Relaxed structures: VCr

Films of VCr with (111) faces were cut to different thicknesses. Each has the bulk's composition, and bare surfaces. The in-plane lattice was held at the bulk's, and all atoms relaxed.

VCr (Fd-3m), relaxed in r2SCAN:
{"group": "Fd-3m", "origin": 2, "cell": {"a": 5.791}, "sites": [["Cr", "8b", 0.125, 0.125, 0.625], ["V", "8a", 0.125, 0.125, 0.125]]}

VCr (Fd-3m), relaxed in PBEsol:
{"group": "Fd-3m", "origin": 2, "cell": {"a": 5.755}, "sites": [["Cr", "8b", 0.125, 0.125, 0.625], ["V", "8a", 0.125, 0.125, 0.125]]}

VCr (Fd-3m), relaxed in r2SCAN+rVV10:
{"group": "Fd-3m", "origin": 2, "cell": {"a": 5.777}, "sites": [["Cr", "8b", 0.125, 0.125, 0.625], ["V", "8a", 0.125, 0.125, 0.125]]}

The (111) surface of VCr (Fd-3m), 6.6 Å film, relaxed in r2SCAN:
8
Lattice="4.0948 0 0 -2.0474 3.5462 0 0 0 18.8142" pbc="T T F"
Cr 2.047 1.182 6.801
V 0 2.364 7.344
V 0 0 8.072
Cr 2.047 1.182 8.992
Cr 0 2.364 9.822
V 0 0 10.742
V 2.047 1.182 11.471
Cr 0 2.364 12.013

The (111) surface of VCr (Fd-3m), 6.6 Å film, relaxed in PBEsol:
8
Lattice="4.0691 0 0 -2.0345 3.5239 0 0 0 18.8142" pbc="T T F"
Cr 2.035 1.175 6.815
V 0 2.349 7.356
V 0 0 8.083
Cr 2.035 1.175 9.004
Cr 0 2.349 9.81
V 0 0 10.731
V 2.035 1.175 11.458
Cr 0 2.349 11.999

The (111) surface of VCr (Fd-3m), 6.6 Å film, relaxed in r2SCAN+rVV10:
8
Lattice="4.085 0 0 -2.0425 3.5377 0 0 0 18.8142" pbc="T T F"
Cr 2.042 1.179 6.8
V 0 2.358 7.345
V 0 0 8.074
Cr 2.042 1.179 8.994
Cr 0 2.358 9.82
V 0 0 10.74
V 2.042 1.179 11.469
Cr 0 2.358 12.014

The (111) surface of VCr (Fd-3m), 10.0 Å film, relaxed in r2SCAN:
12
Lattice="4.0948 0 0 -2.0474 3.5462 0 0 0 22.1365" pbc="T T F"
Cr 2.047 1.182 6.792
V 0 2.364 7.378
V 0 0 8.092
Cr 2.047 1.182 8.973
Cr 0 2.364 9.81
V 0 0 10.642
V 2.047 1.182 11.494
Cr 0 2.364 12.327
Cr 0 0 13.164
V 2.047 1.182 14.045
V 0 2.364 14.758
Cr 0 0 15.344

The (111) surface of VCr (Fd-3m), 10.0 Å film, relaxed in PBEsol:
12
Lattice="4.0691 0 0 -2.0345 3.5239 0 0 0 22.1365" pbc="T T F"
Cr 2.035 1.175 6.813
V 0 2.349 7.394
V 0 0 8.112
Cr 2.035 1.175 8.992
Cr 0 2.349 9.812
V 0 0 10.652
V 2.035 1.175 11.484
Cr 0 2.349 12.325
Cr 0 0 13.144
V 2.035 1.175 14.024
V 0 2.349 14.742
Cr 0 0 15.324

The (111) surface of VCr (Fd-3m), 10.0 Å film, relaxed in r2SCAN+rVV10:
12
Lattice="4.085 0 0 -2.0425 3.5377 0 0 0 22.1365" pbc="T T F"
Cr 2.042 1.179 6.792
V 0 2.358 7.381
V 0 0 8.096
Cr 2.042 1.179 8.978
Cr 0 2.358 9.811
V 0 0 10.643
V 2.042 1.179 11.494
Cr 0 2.358 12.326
Cr 0 0 13.159
V 2.042 1.179 14.04
V 0 2.358 14.756
Cr 0 0 15.345

The (111) surface of VCr (Fd-3m), 13.3 Å film, relaxed in r2SCAN:
16
Lattice="4.0948 0 0 -2.0474 3.5462 0 0 0 25.4589" pbc="T T F"
Cr 2.047 1.182 6.776
V 0 2.364 7.375
V 0 0 8.082
Cr 2.047 1.182 8.958
Cr 0 2.364 9.784
V 0 0 10.641
V 2.047 1.182 11.498
Cr 0 2.364 12.319
Cr 0 0 13.14
V 2.047 1.182 13.961
V 0 2.364 14.818
Cr 0 0 15.675
Cr 2.047 1.182 16.501
V 0 2.364 17.377
V 0 0 18.084
Cr 2.047 1.182 18.683

The (111) surface of VCr (Fd-3m), 13.3 Å film, relaxed in PBEsol:
16
Lattice="4.0691 0 0 -2.0345 3.5239 0 0 0 25.4589" pbc="T T F"
Cr 2.035 1.175 6.801
V 0 2.349 7.395
V 0 0 8.105
Cr 2.035 1.175 8.983
Cr 0 2.349 9.795
V 0 0 10.651
V 2.035 1.175 11.499
Cr 0 2.349 12.322
Cr 0 0 13.137
V 2.035 1.175 13.96
V 0 2.349 14.808
Cr 0 0 15.664
Cr 2.035 1.175 16.475
V 0 2.349 17.353
V 0 0 18.064
Cr 2.035 1.175 18.658

The (111) surface of VCr (Fd-3m), 13.3 Å film, relaxed in r2SCAN+rVV10:
16
Lattice="4.085 0 0 -2.0425 3.5377 0 0 0 25.4589" pbc="T T F"
Cr 2.042 1.179 6.782
V 0 2.358 7.381
V 0 0 8.09
Cr 2.042 1.179 8.967
Cr 0 2.358 9.79
V 0 0 10.646
V 2.042 1.179 11.499
Cr 0 2.358 12.319
Cr 0 0 13.14
V 2.042 1.179 13.96
V 0 2.358 14.813
Cr 0 0 15.669
Cr 2.042 1.179 16.492
V 0 2.358 17.369
V 0 0 18.078
Cr 2.042 1.179 18.677

The (111) surface of VCr (Fd-3m), 16.6 Å film, relaxed in r2SCAN:
20
Lattice="4.0948 0 0 -2.0474 3.5462 0 0 0 28.7813" pbc="T T F"
Cr 2.047 1.182 6.759
V 0 2.364 7.353
V 0 0 8.061
Cr 2.047 1.182 8.94
Cr 0 2.364 9.773
V 0 0 10.625
V 2.047 1.182 11.483
Cr 0 2.364 12.299
Cr 0 0 13.123
V 2.047 1.182 13.972
V 0 2.364 14.809
Cr 0 0 15.659
Cr 2.047 1.182 16.482
V 0 2.364 17.298
V 0 0 18.156
Cr 2.047 1.182 19.009
Cr 0 2.364 19.842
V 0 0 20.721
V 2.047 1.182 21.428
Cr 0 2.364 22.022

The (111) surface of VCr (Fd-3m), 16.6 Å film, relaxed in PBEsol:
20
Lattice="4.0691 0 0 -2.0345 3.5239 0 0 0 28.7813" pbc="T T F"
Cr 2.035 1.175 6.797
V 0 2.349 7.387
V 0 0 8.098
Cr 2.035 1.175 8.979
Cr 0 2.349 9.797
V 0 0 10.647
V 2.035 1.175 11.494
Cr 0 2.349 12.312
Cr 0 0 13.131
V 2.035 1.175 13.973
V 0 2.349 14.808
Cr 0 0 15.651
Cr 2.035 1.175 16.469
V 0 2.349 17.287
V 0 0 18.135
Cr 2.035 1.175 18.985
Cr 0 2.349 19.802
V 0 0 20.683
V 2.035 1.175 21.394
Cr 0 2.349 21.984

The (111) surface of VCr (Fd-3m), 16.6 Å film, relaxed in r2SCAN+rVV10:
20
Lattice="4.085 0 0 -2.0425 3.5377 0 0 0 28.7813" pbc="T T F"
Cr 2.042 1.179 6.769
V 0 2.358 7.365
V 0 0 8.074
Cr 2.042 1.179 8.954
Cr 0 2.358 9.783
V 0 0 10.635
V 2.042 1.179 11.489
Cr 0 2.358 12.304
Cr 0 0 13.127
V 2.042 1.179 13.973
V 0 2.358 14.808
Cr 0 0 15.654
Cr 2.042 1.179 16.477
V 0 2.358 17.293
V 0 0 18.146
Cr 2.042 1.179 18.998
Cr 0 2.358 19.827
V 0 0 20.708
V 2.042 1.179 21.416
Cr 0 2.358 22.012
